Relaxed structures: Ti2Ru3RhAl2

Biaxial strain was applied to Ti2Ru3RhAl2 in the (001) plane. Positive strain is tensile. Indices refer to the conventional cell of the ordered crystal (P4/mmm). The atoms and the rest of the lattice relaxed, so that the only stress is the imposed one.

Ti2Ru3RhAl2 (P4/mmm), relaxed in PBE (VASP):
{"group": "P4/mmm", "cell": {"a": 3.063, "c": 12.087}, "sites": [["Al", "2g", 0, 0, 0.1174], ["Rh", "1d", 0.5, 0.5, 0.5], ["Ru", "1c", 0.5, 0.5, 0], ["Ru", "2h", 0.5, 0.5, 0.2488], ["Ti", "2g", 0, 0, 0.3645]]}

Ti2Ru3RhAl2 (P4/mmm), -2% biaxial strain in the (001) plane, relaxed in r2SCAN (VASP):
{"group": "P4/mmm", "cell": {"a": 2.985, "c": 12.202}, "sites": [["Al", "2g", 0, 0, 0.1176], ["Rh", "1d", 0.5, 0.5, 0.5], ["Ru", "1c", 0.5, 0.5, 0], ["Ru", "2h", 0.5, 0.5, 0.2484], ["Ti", "2g", 0, 0, 0.3647]]}

Ti2Ru3RhAl2 (P4/mmm), -2% biaxial strain in the (001) plane, relaxed in PBEsol (GPAW):
{"group": "P4/mmm", "cell": {"a": 2.975, "c": 12.162}, "sites": [["Al", "2g", 0, 0, 0.1185], ["Rh", "1d", 0.5, 0.5, 0.5], ["Ru", "1c", 0.5, 0.5, 0], ["Ru", "2h", 0.5, 0.5, 0.2493], ["Ti", "2g", 0, 0, 0.3652]]}

Ti2Ru3RhAl2 (P4/mmm), -2% biaxial strain in the (001) plane, relaxed in PBE (VASP):
{"group": "P4/mmm", "cell": {"a": 3.002, "c": 12.264}, "sites": [["Al", "2g", 0, 0, 0.118], ["Rh", "1d", 0.5, 0.5, 0.5], ["Ru", "1c", 0.5, 0.5, 0], ["Ru", "2h", 0.5, 0.5, 0.2489], ["Ti", "2g", 0, 0, 0.3648]]}

Ti2Ru3RhAl2 (P4/mmm), -1% biaxial strain in the (001) plane, relaxed in r2SCAN (VASP):
{"group": "P4/mmm", "cell": {"a": 3.015, "c": 12.113}, "sites": [["Al", "2g", 0, 0, 0.1172], ["Rh", "1d", 0.5, 0.5, 0.5], ["Ru", "1c", 0.5, 0.5, 0], ["Ru", "2h", 0.5, 0.5, 0.2484], ["Ti", "2g", 0, 0, 0.3645]]}

Ti2Ru3RhAl2 (P4/mmm), -1% biaxial strain in the (001) plane, relaxed in PBEsol (GPAW):
{"group": "P4/mmm", "cell": {"a": 3.005, "c": 12.067}, "sites": [["Al", "2g", 0, 0, 0.1181], ["Rh", "1d", 0.5, 0.5, 0.5], ["Ru", "1c", 0.5, 0.5, 0], ["Ru", "2h", 0.5, 0.5, 0.2493], ["Ti", "2g", 0, 0, 0.365]]}

Ti2Ru3RhAl2 (P4/mmm), -1% biaxial strain in the (001) plane, relaxed in PBE (VASP):
{"group": "P4/mmm", "cell": {"a": 3.032, "c": 12.171}, "sites": [["Al", "2g", 0, 0, 0.1176], ["Rh", "1d", 0.5, 0.5, 0.5], ["Ru", "1c", 0.5, 0.5, 0], ["Ru", "2h", 0.5, 0.5, 0.2489], ["Ti", "2g", 0, 0, 0.3646]]}

Ti2Ru3RhAl2 (P4/mmm), +1% biaxial strain in the (001) plane, relaxed in r2SCAN (VASP):
{"group": "P4/mmm", "cell": {"a": 3.076, "c": 11.96}, "sites": [["Al", "2g", 0, 0, 0.1169], ["Rh", "1d", 0.5, 0.5, 0.5], ["Ru", "1c", 0.5, 0.5, 0], ["Ru", "2h", 0.5, 0.5, 0.2483], ["Ti", "2g", 0, 0, 0.3643]]}

Ti2Ru3RhAl2 (P4/mmm), +1% biaxial strain in the (001) plane, relaxed in PBEsol (GPAW):
{"group": "P4/mmm", "cell": {"a": 3.066, "c": 11.901}, "sites": [["Al", "2g", 0, 0, 0.1176], ["Rh", "1d", 0.5, 0.5, 0.5], ["Ru", "1c", 0.5, 0.5, 0], ["Ru", "2h", 0.5, 0.5, 0.2491], ["Ti", "2g", 0, 0, 0.3647]]}

Ti2Ru3RhAl2 (P4/mmm), +1% biaxial strain in the (001) plane, relaxed in PBE (VASP):
{"group": "P4/mmm", "cell": {"a": 3.094, "c": 12.013}, "sites": [["Al", "2g", 0, 0, 0.1172], ["Rh", "1d", 0.5, 0.5, 0.5], ["Ru", "1c", 0.5, 0.5, 0], ["Ru", "2h", 0.5, 0.5, 0.2486], ["Ti", "2g", 0, 0, 0.3644]]}

Ti2Ru3RhAl2 (P4/mmm), +2% biaxial strain in the (001) plane, relaxed in r2SCAN (VASP):
{"group": "P4/mmm", "cell": {"a": 3.106, "c": 11.891}, "sites": [["Al", "2g", 0, 0, 0.1168], ["Rh", "1d", 0.5, 0.5, 0.5], ["Ru", "1c", 0.5, 0.5, 0], ["Ru", "2h", 0.5, 0.5, 0.2483], ["Ti", "2g", 0, 0, 0.3643]]}

Ti2Ru3RhAl2 (P4/mmm), +2% biaxial strain in the (001) plane, relaxed in PBEsol (GPAW):
{"group": "P4/mmm", "cell": {"a": 3.096, "c": 11.826}, "sites": [["Al", "2g", 0, 0, 0.1175], ["Rh", "1d", 0.5, 0.5, 0.5], ["Ru", "1c", 0.5, 0.5, 0], ["Ru", "2h", 0.5, 0.5, 0.249], ["Ti", "2g", 0, 0, 0.3647]]}

Ti2Ru3RhAl2 (P4/mmm), +2% biaxial strain in the (001) plane, relaxed in PBE (VASP):
{"group": "P4/mmm", "cell": {"a": 3.124, "c": 11.942}, "sites": [["Al", "2g", 0, 0, 0.1171], ["Rh", "1d", 0.5, 0.5, 0.5], ["Ru", "1c", 0.5, 0.5, 0], ["Ru", "2h", 0.5, 0.5, 0.2485], ["Ti", "2g", 0, 0, 0.3643]]}

Ti2Ru3RhAl2 (P4/mmm), +2% biaxial strain in the (001) plane, other dimensions held, relaxed in r2SCAN (VASP):
{"group": "P4/mmm", "cell": {"a": 3.106, "c": 12.033}, "sites": [["Al", "2g", 0, 0, 0.1168], ["Rh", "1d", 0.5, 0.5, 0.5], ["Ru", "1c", 0.5, 0.5, 0], ["Ru", "2h", 0.5, 0.5, 0.2486], ["Ti", "2g", 0, 0, 0.3642]]}

Ti2Ru3RhAl2 (P4/mmm), +2% biaxial strain in the (001) plane, other dimensions held, relaxed in PBEsol (GPAW):
{"group": "P4/mmm", "cell": {"a": 3.096, "c": 11.982}, "sites": [["Al", "2g", 0, 0, 0.1175], ["Rh", "1d", 0.5, 0.5, 0.5], ["Ru", "1c", 0.5, 0.5, 0], ["Ru", "2h", 0.5, 0.5, 0.2495], ["Ti", "2g", 0, 0, 0.3646]]}

Ti2Ru3RhAl2 (P4/mmm), +2% biaxial strain in the (001) plane, other dimensions held, relaxed in PBE (VASP):
{"group": "P4/mmm", "cell": {"a": 3.124, "c": 12.089}, "sites": [["Al", "2g", 0, 0, 0.1171], ["Rh", "1d", 0.5, 0.5, 0.5], ["Ru", "1c", 0.5, 0.5, 0], ["Ru", "2h", 0.5, 0.5, 0.2489], ["Ti", "2g", 0, 0, 0.3642]]}
